Crystal record: Na2Mg2AsBi (P4mm)

The starting structure is a calculated one from the Open Quantum Materials Database.

The geometry is from PBEsol (VASP, 450 eV cutoff) under symmetry constraints. Values from the hybrid HSE06 (VASP) follow a separate relaxation.

Computing times, on virtual CPUs of a shared Intel Xeon server
Method | k-points | One run
PBEsol (VASP) | 6×6×4 | not given
r2SCAN (VASP) | 6×6×4 | not given
TASK (GPAW) | 6×6×4 | 1.8 min on 2 CPUs
HSE06 (VASP) | 4×4×2 | not given
One run is the wall time to compute the 6-atom cell from scratch, at fixed geometry with those k-points, plus any analysis of its bands, orbitals and charges, which differs between methods. Semilocal runs correct the energies, forces and stresses of HSE06 (VASP) for a coarse k-mesh, and a single run's time leaves them out.

Spin-orbit coupling is left out of the properties listed below, though the crystal holds Bi. For the thermal conductivity, force constants were fitted to randomly displaced supercells, with k-meshes of their own, for the phonons' Boltzmann equation with three-phonon, four-phonon and isotope scattering. The crystal is perfect, ordered and at its 0 K volume, and conduction and scattering by electrons are left out. With PBEsol, half of about 90 measured crystals came within a fifth and nine in ten within a factor of 1.7, not counting the softest and most anharmonic, for which no value is given. Heat that tunnels between modes is added, by Wigner's formula. Where vibrations are sensitive to thermal motion, as here, PBEsol has typically come out a sixth too low. A random alloy can conduct several times less than an ordered one, and tens of times less if its masses differ widely. The HSE06 k-mesh is coarse, which can put its gap about 0.05 eV off.

The crystal is tetragonal (P4mm). Its primitive cell in extended XYZ format, in Å:
6
Lattice="4.5317 0 0 0 4.5317 0 0 0 7.4761" pbc="T T T"
Na 0 0 0.023
Na 2.266 2.266 2.094
Mg 2.266 0 4.979
Mg 0 2.266 4.979
As 2.266 2.266 6.505
Bi 0 0 3.147

At 0 K, PBEsol finds no imaginary vibration at the zone centre.

Method | Band gap (eV) | Formation energy (eV/atom) | Volume per atom (Å³) | Mean lattice thermal conductivity at 300 K (W/(m K))
PBEsol | 0.26 | −0.496 | 25.59 | 1.24
HSE06 | 0.84 | −0.604 | 25.81 | n/a

The PBEsol gap is so narrow that the bands may be crossed or inverted. TASK in the program GPAW disagrees on the band gap, giving 1.97 eV. The hybrid MN15 in the program VASP has no result, as it failed a test of convergence.